Computed properties of AgGeAs (P42/mmc)

This crystal was built from LiPbN (P42/mmc; itself made from LiSrN by substitution) by replacing N by As, then replacing Li by Ag, then replacing Pb by Ge.

We optimised the atoms and lattice with plane-wave PBEsol in VASP, keeping the symmetry. For comparison we relaxed it with the machine-learned potential PET-OMAD-S.

Computing times, on virtual CPUs of a shared Intel Xeon (Granite Rapids) server
Method | k-points | One run
PBEsol (VASP) | 7×7×5 | not given
r2SCAN (our DFT code) | 7×7×5 | 2.3 min on 1 CPU
HSE06 (our DFT code) | 4×4×3 | 85 s on 2 CPUs
PET-OMAD-S | n/a | under 1 s on 1 CPU
One run is the wall time to compute the 6-atom cell from scratch, at fixed geometry with those k-points, plus any analysis of its bands, orbitals and charges, which differs between methods.

The cell's proportions changed by 26% as it relaxed. A machine-learned potential finds that this structure, once disturbed, distorts and gains at least 132 meV per atom. The density of states is a broadened average over interpolated bands, and can be 20% or more from the value at the Fermi level itself. The orbitals' densities at the program's own Fermi level add up to more than the PBEsol density of states. Two such values in three are over 10% too low, and some by half.

Formation energy (eV/atom): PBEsol gives 0.350, PET-OMAD-S gives 0.355
Volume per atom (Å³): PBEsol gives 21.92, PET-OMAD-S gives 21.97
Bulk modulus (GPa): PET-OMAD-S gives 67
Density of states at E_F (states/eV per atom): PBEsol gives 0.25
Highest phonon at Γ (cm⁻¹): PET-OMAD-S gives 284

It has no band gap in PBEsol.

At 0 K, PBEsol in our DFT code finds it unstable, with imaginary vibration at the zone centre (down to 67i cm⁻¹). In PBEsol it is unstable against its elements.

The crystal is tetragonal (P42/mmc). Its primitive cell in extended XYZ format, in Å:
6
Lattice="4.8964 0 0 0 4.8964 0 0 0 5.4868" pbc="T T T"
Ag 2.448 2.448 2.743
Ag 2.448 2.448 0
As 0 2.448 0
As 2.448 0 2.743
Ge 0 0 4.115
Ge 0 0 1.372